Relaxed structures: Al5N3O3

In Al5N3O3, every Al atom was replaced by Ga, Y or Lu. Each began in the structure of Al5N3O3, and the atoms and the lattice relaxed within its symmetry.

Al5N3O3 (Pmm2), relaxed in PBEsol (VASP):
{"group": "Pmm2", "cell": {"a": 3.064, "b": 9.309, "c": 4.38}, "sites": [["Al", "1a", 0, 0, 0.0003], ["Al", "2g", 0, 0.3352, 0.0099], ["Al", "2h", 0.5, 0.165, 0.5047], ["N", "1c", 0.5, 0, 0.2533], ["N", "2g", 0, 0.1695, 0.7505], ["O", "1b", 0, 0.5, 0.8434], ["O", "2h", 0.5, 0.3076, 0.23]]}

Ga5N3O3 (Pmm2), relaxed in r2SCAN (VASP):
{"group": "Pmm2", "cell": {"a": 3.17, "b": 9.563, "c": 4.503}, "sites": [["Ga", "1a", 0, 0, 0.0054], ["Ga", "2g", 0, 0.3368, 0.0059], ["Ga", "2h", 0.5, 0.1648, 0.5101], ["N", "1c", 0.5, 0, 0.256], ["N", "2g", 0, 0.169, 0.7541], ["O", "1b", 0, 0.5, 0.8162], ["O", "2h", 0.5, 0.312, 0.2348]]}

Ga5N3O3 (Pmm2), relaxed in PBEsol (VASP):
{"group": "Pmm2", "cell": {"a": 3.161, "b": 9.537, "c": 4.502}, "sites": [["Ga", "1a", 0, 0, 0.0054], ["Ga", "2g", 0, 0.337, 0.0054], ["Ga", "2h", 0.5, 0.1648, 0.5099], ["N", "1c", 0.5, 0, 0.2558], ["N", "2g", 0, 0.169, 0.7542], ["O", "1b", 0, 0.5, 0.8144], ["O", "2h", 0.5, 0.313, 0.2364]]}

Y5N3O3 (Pmm2), unstable to distortion according to a learned potential, relaxed in PBEsol (VASP):
{"group": "Pmm2", "cell": {"a": 3.724, "b": 11.123, "c": 5.222}, "sites": [["N", "1c", 0.5, 0, 0.254], ["N", "2g", 0, 0.1669, 0.749], ["O", "1b", 0, 0.5, 0.8521], ["O", "2h", 0.5, 0.3018, 0.2193], ["Y", "1a", 0, 0, 0.0041], ["Y", "2g", 0, 0.3328, 0.0137], ["Y", "2h", 0.5, 0.1645, 0.5066]]}

Lu5N3O3 (Pmm2), unstable to distortion according to a learned potential, relaxed in PBEsol (VASP):
{"group": "Pmm2", "cell": {"a": 3.623, "b": 10.789, "c": 5.089}, "sites": [["Lu", "1a", 0, 0, 0.004], ["Lu", "2g", 0, 0.3329, 0.0134], ["Lu", "2h", 0.5, 0.1649, 0.5069], ["N", "1c", 0.5, 0, 0.2545], ["N", "2g", 0, 0.1672, 0.7497], ["O", "1b", 0, 0.5, 0.8407], ["O", "2h", 0.5, 0.3055, 0.224]]}

Ga5N3O3 (Pmm2), held on the lattice of Al5N3O3, relaxed in r2SCAN (VASP):
{"group": "Pmm2", "cell": {"a": 3.057, "b": 9.286, "c": 4.366}, "sites": [["Ga", "1a", 0, 0, 0.0061], ["Ga", "2g", 0, 0.3434, 0.0031], ["Ga", "2h", 0.5, 0.1696, 0.5105], ["N", "1c", 0.5, 0, 0.2628], ["N", "2g", 0, 0.1714, 0.7617], ["O", "1b", 0, 0.5, 0.7724], ["O", "2h", 0.5, 0.3261, 0.2477]]}

Ga5N3O3 (Pmm2), held on the lattice of Al5N3O3, relaxed in PBEsol (VASP):
{"group": "Pmm2", "cell": {"a": 3.064, "b": 9.309, "c": 4.38}, "sites": [["Ga", "1a", 0, 0, 0.0056], ["Ga", "2g", 0, 0.3426, 0.0032], ["Ga", "2h", 0.5, 0.1688, 0.5101], ["N", "1c", 0.5, 0, 0.2614], ["N", "2g", 0, 0.1711, 0.7606], ["O", "1b", 0, 0.5, 0.7772], ["O", "2h", 0.5, 0.325, 0.2478]]}
